Relaxed structures: MgWN2

In MgWN2, a fraction x of the Mg atoms was replaced by Zn. Every composition used one cell of 16 atoms with 4 of these sites, and the atoms and the lattice relaxed.

Mg3ZnW4N8 (C2/m), relaxed in PBEsol (VASP):
{"group": "C2/m", "cell": {"a": 21.805, "b": 2.904, "c": 5.026, "beta": 103.31}, "sites": [["Mg", "2d", 0, 0.5, 0.5], ["Mg", "4i", 0.25, 0, 0.25], ["N", "4i", 0.0644, 0, 0.7313], ["N", "4i", 0.0649, 0.5, 0.2318], ["N", "4i", 0.1866, 0, 0.8533], ["N", "4i", 0.1867, 0.5, 0.3535], ["W", "4i", 0.1256, 0.5, 0.9589], ["W", "4i", 0.1258, 0, 0.4595], ["Zn", "2a", 0, 0, 0]]}

MgZnW2N4 (Imm2), relaxed in PBEsol (VASP):
{"group": "Imm2", "cell": {"a": 2.903, "b": 21.337, "c": 5.019}, "sites": [["Mg", "4d", 0, 0.125, 0.9999], ["N", "4d", 0, 0.0604, 0.333], ["N", "4d", 0, 0.1897, 0.667], ["N", "4d", 0, 0.311, 0.6672], ["N", "4d", 0, 0.4391, 0.333], ["W", "2a", 0, 0, 0.6669], ["W", "2b", 0, 0.5, 0.666], ["W", "4d", 0, 0.2498, 0.3337], ["Zn", "4d", 0, 0.375, 0.9998]]}

MgZn3W4N8 (C2/m), relaxed in PBEsol (VASP):
{"group": "C2/m", "cell": {"a": 22.014, "b": 2.9, "c": 5.019, "beta": 103.17}, "sites": [["Mg", "2a", 0, 0, 0], ["N", "4i", 0.0638, 0.5, 0.2308], ["N", "4i", 0.0643, 0, 0.7312], ["N", "4i", 0.1848, 0.5, 0.3516], ["N", "4i", 0.1849, 0, 0.8518], ["W", "4i", 0.1243, 0, 0.4576], ["W", "4i", 0.1245, 0.5, 0.9582], ["Zn", "2d", 0, 0.5, 0.5], ["Zn", "4i", 0.2499, 0.5, 0.75]]}

ZnWN2 (P63/mmc), relaxed in PBEsol (VASP):
{"group": "P6_3/mmc", "cell": {"a": 2.897, "c": 10.768}, "sites": [["N", "4f", "1/3", "2/3", 0.6297], ["W", "2c", "1/3", "2/3", 0.25], ["Zn", "2a", 0, 0, 0]]}
